Relaxed structures: HfZrO4

The amount of F in HfZrO4 was varied, by putting it in place of one O atom (next to 2 Zr) in cells of 24, 12 and 6 atoms. In each cell the atoms and the lattice relaxed.

F substituting for O (next to 2 Zr) in HfZrO4 (P-4m2), 6.25% F, spin-polarized, relaxed in PBE (Quantum ESPRESSO):
24
Lattice="7.311 0 0 0 -7.1603 0 -3.6555 -3.5801 -5.2757" pbc="T T T"
Zr -3.656 -7.139 -5.275
Zr -3.656 -3.602 -5.275
Zr 0 -10.61 -5.207
Zr 0 -7.291 -5.207
O -1.848 -7.187 -4.236
O 1.848 -7.187 -4.236
O -1.848 -3.554 -4.236
O 1.848 -3.554 -4.236
O 0 -8.95 -3.719
O 3.656 -5.37 -3.721
O 0 -5.37 -3.624
O 3.656 -8.95 -3.524
Hf -1.792 -8.95 -2.677
Hf 1.792 -8.95 -2.677
Hf 1.844 -5.37 -2.656
Hf 5.467 -5.37 -2.656
O 1.852 -7.186 -1.619
O 5.459 -7.186 -1.619
O 1.852 -3.554 -1.619
O 5.459 -3.554 -1.619
O 3.656 -5.37 -1.174
O 0 -1.79 -1.103
O 0 -5.37 -0.986
F 3.656 -1.79 -0.957

F substituting for O (next to 2 Zr) in HfZrO4 (P-4m2), 12.5% F, spin-polarized, relaxed in PBE (Quantum ESPRESSO):
12
Lattice="-3.9173 3.4097 0.0828 -3.9173 -3.4097 0.0828 3.8002 0 5.1234" pbc="T T T"
Zr -0.328 0.147 0.14
Zr -4.245 -0.137 0.223
O -2.253 0.041 1.096
O -6.17 -0.031 1.179
O -4.221 1.71 1.624
O -4.124 -1.7 1.763
Hf -2.134 -1.7 2.555
Hf -2.304 1.71 2.574
O 2.316 -0.004 3.487
O -1.602 0.014 3.569
O 0.435 -1.7 4.224
F 0.353 1.71 4.244

F substituting for O (next to 2 Zr) in HfZrO4 (P-4m2), 25% F, spin-polarized, relaxed in PBE (Quantum ESPRESSO):
6
Lattice="3.9463 0 0 0 3.2483 0 0 0 5.8928" pbc="T T T"
Zr 0 0 0.339
O 1.973 0 1.053
O 0 1.624 2.012
Hf 1.973 1.624 2.744
O 1.973 0 3.852
F 0 1.624 4.732
